WMoBi2Cl2 (P-6m2)

This crystal was modelled from WMoAs2Cl2 (P-6m2; itself made from MoSe2 by substitution) by replacing As by Bi.

How was it computed?
The DFT code relaxed the cell in PBE+D3(BJ), with the DFT code's soft PAW datasets, plane waves to 420 eV, Gaussian smearing of 0.1 eV. That geometry also served for r2SCAN.

Computing times, on virtual CPUs of a shared Intel Xeon (Granite Rapids) server
Method | k-points | One run
PBE+D3(BJ) | 15×15×3 | 3.7 min on 2 CPUs
r2SCAN | 15×15×3 | 5.7 min on 2 CPUs
HSE06 | 8×8×2 | 2.8 min on 12 CPUs
One run is the wall time to compute the 6-atom cell from scratch, at fixed geometry with those k-points, plus any analysis of its bands, orbitals and charges, which differs between methods.

A machine-learned potential finds that this structure, once disturbed, distorts and gains at least 259 meV per atom. The density of states is a broadened average over interpolated bands, and can be 20% or more from the value at the Fermi level itself. Bulk WMoBi2Cl2 was computed with parallel spins. At its relaxed geometry under PBE+D3(BJ), the lower of two antiparallel starts ends within 15 meV per magnetic atom, so the true order is left open.

Where are the atoms?
The crystal is hexagonal (P-6m2). Its primitive cell in extended XYZ format, in Å:
6
Lattice="3.225 0 0 -1.6125 2.7929 0 0 0 14.436" pbc="T T T"
Cl 1.612 0.931 1.726
Cl 1.612 0.931 12.71
Bi 0 1.862 9.459
Bi 0 1.862 4.977
Mo 0 1.862 0
W 1.612 0.931 7.218

What does the calculation predict?
Formation energy (eV/atom): PBE+D3(BJ) gives 0.168
Spin moment per atom (μB): PBE+D3(BJ) gives 0.11, r2SCAN gives 0.25
Volume per atom (Å³): PBE+D3(BJ) gives 21.67
Density of states at E_F (states/eV per atom): PBE+D3(BJ) gives 0.89, r2SCAN gives 0.80

It has no band gap in PBE+D3(BJ), and the states at the Fermi level are mainly Mo d and W d.

What is known of its stability?
In PBE+D3(BJ) it is unstable against its elements.